Relaxed structures: NbMn

In NbMn, every Nb atom was replaced by Zr, Ta or W. Each began in the structure of NbMn, and the atoms and the lattice relaxed within its symmetry.

TaMn (Cmmm), spin-polarized, relaxed in PBE:
{"group": "Cmmm", "cell": {"a": 3.188, "b": 4.587, "c": 4.029}, "sites": [["Mn", "2a", 0, 0, 0], ["Ta", "2c", 0, 0.5, 0.5]]}

WMn (Cmmm), spin-polarized, relaxed in PBE:
{"group": "Cmmm", "cell": {"a": 3.138, "b": 4.317, "c": 4.106}, "sites": [["Mn", "2a", 0, 0, 0], ["W", "2c", 0, 0.5, 0.5]]}

ZrMn (Cmmm), held on the lattice of NbMn, spin-polarized, relaxed in PBE:
{"group": "Cmmm", "cell": {"a": 3.174, "b": 4.522, "c": 4.076}, "sites": [["Mn", "2a", 0, 0, 0], ["Zr", "2c", 0, 0.5, 0.5]]}
